Relaxed structures: Ga2CO

In Ga2CO, a fraction x of the Ga atoms was replaced by Al. Every composition used one cell of 8 atoms with 4 of these sites, and the atoms and the lattice relaxed.

Ga2CO (Cm), relaxed in PBE+D3(BJ) (VASP):
{"group": "Cm", "cell": {"a": 5.735, "b": 3.308, "c": 5.63, "beta": 109.88}, "sites": [["C", "2a", 0.1287, 0, 0.3856], ["Ga", "2a", 0.0066, 0, 0.0199], ["Ga", "2a", 0.4901, 0, 0.4706], ["O", "2a", 0.1246, 0.5, 0.8739]]}
